Computed properties of MnPdNi6 (P-6m2)

This crystal was modelled from FePdNi6 (P-6m2) by replacing Fe by Mn.

The geometry is from PBEsol (Quantum ESPRESSO, 45 Ry cutoff) under symmetry constraints. Values from the machine-learned potential PET-OMat-S and r2SCAN (VASP) follow a separate relaxation.

Computing times, on virtual CPUs of a shared AMD EPYC server
Method | k-points | One run
PBEsol (Quantum ESPRESSO) | 9×9×9 | 5.4 min on 8 CPUs
r2SCAN (VASP) | 9×9×9 | not given
OFR2 (VASP) | 9×9×9 | not given
PET-OMat-S | n/a | under 1 s on 1 CPU
PBEsol+DMFT (w2dynamics) | 12×12×12 | not given
One run is the wall time to compute the 8-atom cell from scratch, at fixed geometry with those k-points, plus any analysis of its bands, orbitals and charges, which differs between methods. DMFT's k-points and times are for primitive cells, which can have fewer atoms, and one run covers its bands and all the iterations of its loop.

The formation energy's elemental references include antiferromagnetic fcc Mn. The density of states is a broadened average over interpolated bands, and can be 20% or more from the value at the Fermi level itself. The spins were started parallel, and another order may lie lower.

Property | Method and value
Formation energy (eV/atom) | PBEsol gives 0.001, PET-OMat-S gives −0.021, r2SCAN gives −0.054
Spin moment per atom (μB) | PBEsol gives 0.95, r2SCAN gives 1.06
Volume per atom (Å³) | PBEsol gives 11.24, PET-OMat-S gives 11.70, r2SCAN gives 11.55
Bulk modulus (GPa) | PET-OMat-S gives 183
Density of states at E_F (states/eV per atom) | PBEsol gives 1.34, r2SCAN gives 1.03

It has no band gap in PBEsol, and the states at the Fermi level are mainly Ni d. Dynamical mean-field theory (PBEsol+DMFT in w2dynamics; U = 6 eV and J = 0.76 eV on Mn d; U = 8.5 eV and J = 0.93 eV on Ni d; U = 5.1 eV and J = 0.7 eV on Pd d) describes the paramagnet at 600 K. Such results depend on U and J. The paramagnet is a metal whose carriers scatter off the localised d electrons of Mn, so no mass enhancement is given. It has unscreened d moments of up to 3.7 μB.

At 0 K, PET-OMat-S finds no imaginary vibration in a supercell of 64 atoms.

The crystal is hexagonal (P-6m2). Its primitive cell in extended XYZ format, in Å:
8
Lattice="5.0361 0 0 -2.518 4.3614 0 0 0 4.0926" pbc="T T T"
Mn 0 0 0
Ni 1.29 2.163 0
Ni 3.746 2.163 0
Ni 2.518 0.035 0
Ni 3.752 0.741 2.046
Ni 1.284 0.741 2.046
Ni 2.518 2.879 2.046
Pd 0 2.908 2.046